Relaxed structures: InGaAl4N6

A uniaxial stress strained InGaAl4N6 along [010]. Positive strain is tensile. Indices refer to the conventional cell of the ordered crystal (Cm). The atoms and the rest of the lattice relaxed, so that the only stress is the imposed one.

InGaAl4N6 (Cm), relaxed in PBEsol (VASP):
{"group": "Cm", "cell": {"a": 11.689, "b": 3.185, "c": 7.586, "beta": 104.91}, "sites": [["Al", "2a", 0.0595, 0, 0.6023], ["Al", "2a", 0.1132, 0, 0.2299], ["Al", "2a", 0.2768, 0.5, 0.5486], ["Al", "2a", 0.3886, 0, 0.2851], ["Ga", "2a", 0.218, 0.5, 0.949], ["In", "2a", 0.4424, 0, 0.8868], ["N", "2a", 0.1026, 0.5, 0.0928], ["N", "2a", 0.1533, 0.5, 0.6778], ["N", "2a", 0.2615, 0, 0.4062], ["N", "2a", 0.3105, 0, 0.032], ["N", "2a", 0.4291, 0.5, 0.7038], ["N", "2a", 0.4846, 0.5, 0.3458]]}

InGaAl4N6 (Cm), -0.75% uniaxial strain along [010], relaxed in PBEsol (VASP):
{"group": "Cm", "cell": {"a": 11.709, "b": 3.162, "c": 7.6, "beta": 104.85}, "sites": [["Al", "2a", 0.0593, 0, 0.6022], ["Al", "2a", 0.1132, 0, 0.2301], ["Al", "2a", 0.2768, 0.5, 0.549], ["Al", "2a", 0.3884, 0, 0.2851], ["Ga", "2a", 0.2178, 0.5, 0.9488], ["In", "2a", 0.4424, 0, 0.8873], ["N", "2a", 0.1025, 0.5, 0.0919], ["N", "2a", 0.1536, 0.5, 0.6783], ["N", "2a", 0.2612, 0, 0.4055], ["N", "2a", 0.3109, 0, 0.0325], ["N", "2a", 0.4289, 0.5, 0.703], ["N", "2a", 0.485, 0.5, 0.3463]]}

InGaAl4N6 (Cm), -1.5% uniaxial strain along [010], relaxed in PBEsol (VASP):
{"group": "Cm", "cell": {"a": 11.729, "b": 3.138, "c": 7.614, "beta": 104.8}, "sites": [["Al", "2a", 0.0591, 0, 0.6022], ["Al", "2a", 0.1132, 0, 0.2304], ["Al", "2a", 0.2767, 0.5, 0.5493], ["Al", "2a", 0.3883, 0, 0.2851], ["Ga", "2a", 0.2176, 0.5, 0.9486], ["In", "2a", 0.4424, 0, 0.8879], ["N", "2a", 0.1023, 0.5, 0.091], ["N", "2a", 0.154, 0.5, 0.6787], ["N", "2a", 0.261, 0, 0.4047], ["N", "2a", 0.3114, 0, 0.0329], ["N", "2a", 0.4287, 0.5, 0.7022], ["N", "2a", 0.4854, 0.5, 0.3468]]}

InGaAl4N6 (Cm), -2.25% uniaxial strain along [010], relaxed in PBEsol (VASP):
{"group": "Cm", "cell": {"a": 11.748, "b": 3.114, "c": 7.628, "beta": 104.75}, "sites": [["Al", "2a", 0.0589, 0, 0.6022], ["Al", "2a", 0.1132, 0, 0.2307], ["Al", "2a", 0.2767, 0.5, 0.5496], ["Al", "2a", 0.3881, 0, 0.2852], ["Ga", "2a", 0.2174, 0.5, 0.9484], ["In", "2a", 0.4424, 0, 0.8885], ["N", "2a", 0.1021, 0.5, 0.0901], ["N", "2a", 0.1544, 0.5, 0.6792], ["N", "2a", 0.2608, 0, 0.404], ["N", "2a", 0.3118, 0, 0.0334], ["N", "2a", 0.4284, 0.5, 0.7015], ["N", "2a", 0.4858, 0.5, 0.3472]]}

InGaAl4N6 (Cm), -2.25% uniaxial strain along [010], other dimensions held, relaxed in PBEsol (VASP):
{"group": "Cm", "cell": {"a": 11.689, "b": 3.114, "c": 7.586, "beta": 104.91}, "sites": [["Al", "2a", 0.0593, 0, 0.6022], ["Al", "2a", 0.113, 0, 0.2305], ["Al", "2a", 0.2768, 0.5, 0.5494], ["Al", "2a", 0.3882, 0, 0.2854], ["Ga", "2a", 0.2172, 0.5, 0.9484], ["In", "2a", 0.442, 0, 0.8882], ["N", "2a", 0.1022, 0.5, 0.0907], ["N", "2a", 0.1545, 0.5, 0.679], ["N", "2a", 0.261, 0, 0.4044], ["N", "2a", 0.3114, 0, 0.0333], ["N", "2a", 0.4289, 0.5, 0.7017], ["N", "2a", 0.4856, 0.5, 0.3469]]}
